Computed properties of LaNd3S4 (Pm-3m)

LaNd3S4 was derived from NdS (Fm-3m) by replacing 25% of the Nd by La in an ordered pattern.

Method
Our DFT code relaxed the cell in PBEsol, with our DFT code's soft PAW datasets, plane waves to 420 eV, Gaussian smearing of 0.1 eV. That geometry also served for the hybrid HSE06 (our DFT code). A copy was also relaxed with PBEsol+U (VASP; U = 6 eV on Nd f).

Computing times, on virtual CPUs of a shared Intel Xeon (Granite Rapids) server
Method | k-points | One run
PBEsol (our DFT code) | 7×7×7 | 2.1 min on 1 CPU
PBEsol+U (VASP) | 7×7×7 | not given
r2SCAN (our DFT code) | 7×7×7 | 84 s on 2 CPUs
HSE06 (our DFT code) | 4×4×4 | 2 min on 6 CPUs
One run is the wall time to compute the 8-atom cell from scratch, at fixed geometry with those k-points, plus any analysis of its bands, orbitals and charges, which differs between methods.

The formation energy's elemental references include the S8 molecule. PBEsol: Without U the 4f levels lie too near the Fermi level. HSE06: An open 4f shell can settle in one of several states, which need not be the lowest. PBEsol+U: An open 4f shell can settle in one of several states. The density of states is a broadened average over interpolated bands, and can be 20% or more from the value at the Fermi level itself. Bulk LaNd3S4 was computed with parallel spins. At its relaxed geometry under PBEsol, the lower of two antiparallel starts ends about 25 meV per magnetic atom higher, and no other order was tried.

Structure
The crystal is cubic (Pm-3m). Its primitive cell in POSCAR format:
LaNd3S4
1.0
0 -5.7126 0
-5.7126 0 0
0 0 -5.7126
S La Nd
4 1 3
Direct
0.5 0.5 0.5
0.5 0 0
0 0.5 0
0 0 0.5
0 0 0
0 0.5 0.5
0.5 0 0.5
0.5 0.5 0

Properties
Property | Method and value
Formation energy (eV/atom) | PBEsol gives −2.256
Spin moment per atom (μB) | PBEsol gives 1.36, HSE06 gives 1.17, PBEsol+U gives 1.50
Volume per atom (Å³) | PBEsol gives 23.30, PBEsol+U gives 25.33
Density of states within 0.4 eV of E_F (states/eV per atom) | PBEsol gives 2.38, PBEsol+U gives 0.79

It has no band gap in PBEsol, and the states at the Fermi level are mainly Nd f.

Stability
At 0 K, the machine-learned potential MACE-MPA-0 finds no imaginary vibration in a supercell of 64 atoms. Its PBEsol energy of mixing from NdS and LaS in the Fm-3m structure is +4 meV/atom.